Computed properties of Bi2TeSSe (Pm)

This crystal was derived from Bi2Te2Se (P2/m; itself made from Bi2Te3 by substitution) by replacing 50% of the Te by S in an ordered pattern.

Method
GPAW relaxed the cell in PBE+D3(BJ), with GPAW's PBE PAW data sets, plane waves to 500 eV, Gaussian smearing of 0.02 eV, D3(BJ) dispersion. That geometry also served for the hybrid HSE06@PBE (GPAW). A copy was also relaxed with the machine-learned potential MACE-MPA-0+D3(BJ).

Computing times, on virtual CPUs of a shared server
Method | k-points | One run
PBE+D3(BJ) (GPAW) | 4×6×3 | 3 min on 4 CPUs
r2SCAN+D4 (VASP) | 4×6×3 | not given
HSE06@PBE (GPAW) | 2×4×2 | 86 s on 8 CPUs
MACE-MPA-0+D3(BJ) | n/a | under 1 s on 1 CPU
One run is the wall time to compute the 10-atom cell from scratch, at fixed geometry with those k-points, plus any analysis of its bands, orbitals and charges, which differs between methods.

Spin-orbit coupling is left out of the properties listed below, though the crystal holds Bi and Te. The formation energy's elemental references include the S8 molecule.

Structure
The crystal is monoclinic (Pm). Its primitive cell in extended XYZ format, in Å:
10
Lattice="7.2071 0 0.0096 0 4.1739 0 -2.3859 0 9.6039" pbc="T T T"
Se 1.234 2.087 3.622
Se 3.662 2.087 5.986
S 4.823 0 3.316
S 0.011 0 0.164
Te -0.089 0 6.012
Te 1.247 2.087 9.596
Bi 2.5 0 7.551
Bi 2.391 0 2.032
Bi -1.346 2.087 7.82
Bi 6.068 2.087 1.963

Stability
At 0 K, MACE-MPA-0+D3(BJ) finds no imaginary vibration in a supercell of 80 atoms. Its PBE+D3(BJ) energy of mixing from Bi2Te2Se and Bi2S2Se in the P2/m structure is +22 meV/atom.

Properties
Property | PBE+D3(BJ) | HSE06@PBE | MACE-MPA-0+D3(BJ)
Band gap (eV) | 0.37 | 0.73 | n/a
Formation energy (eV/atom) | −0.339 | n/a | −0.365
Volume per atom (Å³) | 28.90 | n/a | 29.39
Bulk modulus (GPa) | n/a | n/a | 31

In PBE+D3(BJ) the gap is indirect; the valence edge is mainly Te p and Se p.